Crystal record: Ga7AlSb2As6 (R3)

This crystal was derived from Ga7AlP2As6 (R3; itself made from GaAs by substitution) by replacing P by Sb.

VASP relaxed the cell in PBEsol, with PBE PAW potentials (Al, Ga_d, As, Sb), a 520 eV cutoff, Gaussian smearing of 0.02 eV. A copy was also relaxed with the machine-learned potential PET-OMAD-S.

Computing times, on virtual CPUs of a shared server
Method | k-points | One run
PBEsol (VASP) | 4×4×4 | 3.5 min on 2 CPUs
PET-OMAD-S | n/a | under 1 s on 1 CPU
One run is the wall time to compute the 16-atom cell from scratch, at fixed geometry with those k-points, plus any analysis of its bands, orbitals and charges, which differs between methods.

{"space_group": "R3 (No. 146, hexagonal axes)", "abc_angstrom": [10.021, 10.021, 12.18], "angles": [90, 90, 120], "sites": [["Al", "3a", 0, 0, 0.6446], ["Sb", "3a", 0, 0, 0.138], ["Sb", "3a", 0, 0, 0.861], ["Ga", "3a", 0, 0, 0.3521], ["Ga", "9b", 0.4253, 0.0483, 0.2242], ["Ga", "9b", 0.2418, 0.2845, 0.1097], ["As", "9b", 0.0769, 0.6462, 0.2831], ["As", "9b", 0.0985, 0.4097, 0.0511]]}

Al has 3 As at 2.50 and 1 Sb at 2.63 Å; Ga has 3 As at 2.44 to 2.51 and 1 Sb at 2.61 to 2.69 Å.

At 0 K, PET-OMAD-S finds no imaginary vibration at the zone centre.

Property | Method and value
Formation energy (eV/atom) | PBEsol gives −0.157, PET-OMAD-S gives −0.156
Volume per atom (Å³) | PBEsol gives 22.07, PET-OMAD-S gives 22.10
Bulk modulus (GPa) | PET-OMAD-S gives 56

It has no band gap in PBEsol.